LiZrIrSn (F-43m)

The starting structure is a calculated one from the Open Quantum Materials Database.

Method
We optimised the atoms and lattice with plane-wave r2SCAN in VASP, keeping the symmetry. We then ran all-electron PBEsol+SOC (FLEUR) on the result. For comparison we relaxed it with the hybrid HSE06 (VASP) and PBEsol (Quantum ESPRESSO).

Computing times, on virtual CPUs of a shared Intel Xeon server
Method | k-points | One run
r2SCAN (VASP) | 8×8×8 | not given
PBEsol (Quantum ESPRESSO) | 8×8×8 | 2.1 min on 1 CPU
PBEsol+SOC (FLEUR) | 8×8×8 | not given
MS2 (GPAW) | 8×8×8 | not given
mTASK (VASP) | 8×8×8 | not given
DD-PBE0 (VASP) | 4×4×4 | not given
HSE06 (VASP) | 4×4×4 | not given
RPA@r2SCAN (VASP) | n/a | not given
One run is the wall time to compute the 4-atom cell from scratch, at fixed geometry with those k-points, plus any analysis of its bands, orbitals and charges, which differs between methods. One run of DD-PBE0 (VASP) leaves out the run for its permittivity. Semilocal runs correct the energies, forces and stresses of HSE06 (VASP) for a coarse k-mesh, and a single run's time leaves them out. The RPA's time for a cell covers about twenty starts of its program, on the primitive cell and several k-meshes, which count as one run.

The HSE06 k-mesh is coarse, which can put its gap about 0.05 eV off.

Structure
The crystal is cubic, F-43m (No. 216), with a = 6.457 Å. Its sites are Li 4a (0, 0, 0); Zr 4c (1/4, 1/4, 1/4); Sn 4d (1/4, 1/4, 3/4); Ir 4b (0, 0, 1/2).

Stability
At 0 K, PBEsol finds no imaginary vibration at the zone centre. The RPA's numerical error is about 5 meV per atom in a crystal with a clear gap and 15 in one without, or at times three times that, so it doesn't resolve smaller differences. In RPA@r2SCAN (VASP), at the r2SCAN geometry, this crystal's formation energy from the elements is −0.843 eV/atom.

Properties
Property | Method and value
Band gap (eV) | r2SCAN gives 1.79, HSE06 gives 2.22, PBEsol gives 1.50, PBEsol+SOC gives 1.48
Formation energy (eV/atom) | r2SCAN gives −0.877, HSE06 gives −0.953, PBEsol gives −0.801
Volume per atom (Å³) | r2SCAN gives 16.83, HSE06 gives 16.64, PBEsol gives 16.49
Mean static permittivity | PBEsol gives 27.6
Bulk modulus (GPa) | HSE06 gives 156, PBEsol gives 152
Harmonic-mean electron mass (m_e) | r2SCAN gives 0.539, PBEsol gives 0.533
Harmonic-mean hole mass (m_e) | r2SCAN gives 0.64, HSE06 gives 0.59, PBEsol gives 0.66
Long-wavelength refractive index | PBEsol gives 4.12
Shear modulus (GPa) | HSE06 gives 86, PBEsol gives 79
Debye temperature from elasticity (K) | HSE06 gives 376, PBEsol gives 360

In r2SCAN the gap is indirect; the valence edge is mainly Ir d and Zr d; the conduction edge is mainly Zr d. The machine-learned potential PET-MAD-S 1.6 disagrees on the shear modulus, giving 55 GPa.